Relaxed structures: ZrC

Hydrostatic pressure was applied to ZrC. The atoms and the lattice relaxed at each pressure.

ZrC (P63/mmc), at 5 GPa, relaxed in r2SCAN:
{"group": "P6_3/mmc", "cell": {"a": 3.343, "c": 5.276}, "sites": [["C", "2a", 0, 0, 0], ["Zr", "2c", "1/3", "2/3", 0.25]]}

ZrC (P63/mmc), at 10 GPa, relaxed in r2SCAN:
{"group": "P6_3/mmc", "cell": {"a": 3.323, "c": 5.238}, "sites": [["C", "2a", 0, 0, 0], ["Zr", "2c", "1/3", "2/3", 0.25]]}

ZrC (P63/mmc), at 15 GPa, relaxed in r2SCAN:
{"group": "P6_3/mmc", "cell": {"a": 3.304, "c": 5.202}, "sites": [["C", "2a", 0, 0, 0], ["Zr", "2c", "1/3", "2/3", 0.25]]}
